Relaxed structures: Pb4AsSbBr2

In Pb4AsSbBr2, every As atom was replaced by P or Bi. Each began in the structure of Pb4AsSbBr2, and the atoms and the lattice relaxed within its symmetry.

Pb4AsSbBr2 (P2/m), relaxed in PBEsol (VASP):
{"group": "P2/m", "cell": {"a": 7.67, "b": 4.44, "c": 7.743, "beta": 109.41}, "sites": [["As", "1e", 0.5, 0.5, 0], ["Br", "1f", 0, 0.5, 0.5], ["Br", "1g", 0.5, 0, 0.5], ["Pb", "2m", 0.2707, 0, 0.7824], ["Pb", "2n", 0.252, 0.5, 0.2225], ["Sb", "1a", 0, 0, 0]]}

Pb4AsSbBr2 (P2/m), relaxed in vdW-DF2 (VASP):
{"group": "P2/m", "cell": {"a": 8.062, "b": 4.661, "c": 8.164, "beta": 109.29}, "sites": [["As", "1e", 0.5, 0.5, 0], ["Br", "1f", 0, 0.5, 0.5], ["Br", "1g", 0.5, 0, 0.5], ["Pb", "2m", 0.2703, 0, 0.7837], ["Pb", "2n", 0.2505, 0.5, 0.2206], ["Sb", "1a", 0, 0, 0]]}

Pb4AsSbBr2 (P2/m), relaxed in SCAN (VASP):
{"group": "P2/m", "cell": {"a": 7.699, "b": 4.459, "c": 7.849, "beta": 109.25}, "sites": [["As", "1e", 0.5, 0.5, 0], ["Br", "1f", 0, 0.5, 0.5], ["Br", "1g", 0.5, 0, 0.5], ["Pb", "2m", 0.2712, 0, 0.7849], ["Pb", "2n", 0.2505, 0.5, 0.2191], ["Sb", "1a", 0, 0, 0]]}

Pb4PSbBr2 (P2/m), relaxed in PBEsol (VASP):
{"group": "P2/m", "cell": {"a": 7.586, "b": 4.39, "c": 7.765, "beta": 109.18}, "sites": [["Br", "1f", 0, 0.5, 0.5], ["Br", "1g", 0.5, 0, 0.5], ["P", "1e", 0.5, 0.5, 0], ["Pb", "2m", 0.277, 0, 0.7875], ["Pb", "2n", 0.2574, 0.5, 0.219], ["Sb", "1a", 0, 0, 0]]}

Pb4PSbBr2 (P2/m), relaxed in vdW-DF2 (VASP):
{"group": "P2/m", "cell": {"a": 7.973, "b": 4.606, "c": 8.171, "beta": 109.11}, "sites": [["Br", "1f", 0, 0.5, 0.5], ["Br", "1g", 0.5, 0, 0.5], ["P", "1e", 0.5, 0.5, 0], ["Pb", "2m", 0.2761, 0, 0.7883], ["Pb", "2n", 0.2561, 0.5, 0.217], ["Sb", "1a", 0, 0, 0]]}

Pb4BiSbBr2 (P2/m), relaxed in PBEsol (VASP):
{"group": "P2/m", "cell": {"a": 7.713, "b": 4.582, "c": 7.919, "beta": 110.08}, "sites": [["Bi", "1f", 0, 0.5, 0.5], ["Br", "1e", 0.5, 0.5, 0], ["Br", "1g", 0.5, 0, 0.5], ["Pb", "2m", 0.2331, 0, 0.7486], ["Pb", "2n", 0.2308, 0.5, 0.2395], ["Sb", "1a", 0, 0, 0]]}

Pb4BiSbBr2 (P2/m), relaxed in vdW-DF2 (VASP):
{"group": "P2/m", "cell": {"a": 8.181, "b": 4.808, "c": 8.311, "beta": 109.85}, "sites": [["Bi", "1f", 0, 0.5, 0.5], ["Br", "1e", 0.5, 0.5, 0], ["Br", "1g", 0.5, 0, 0.5], ["Pb", "2m", 0.2299, 0, 0.7474], ["Pb", "2n", 0.2279, 0.5, 0.2388], ["Sb", "1a", 0, 0, 0]]}

Pb4BiSbBr2 (P2/m), relaxed in SCAN (VASP):
{"group": "P2/m", "cell": {"a": 7.83, "b": 4.596, "c": 7.94, "beta": 109.81}, "sites": [["Bi", "1f", 0, 0.5, 0.5], ["Br", "1e", 0.5, 0.5, 0], ["Br", "1g", 0.5, 0, 0.5], ["Pb", "2m", 0.2285, 0, 0.747], ["Pb", "2n", 0.2262, 0.5, 0.238], ["Sb", "1a", 0, 0, 0]]}
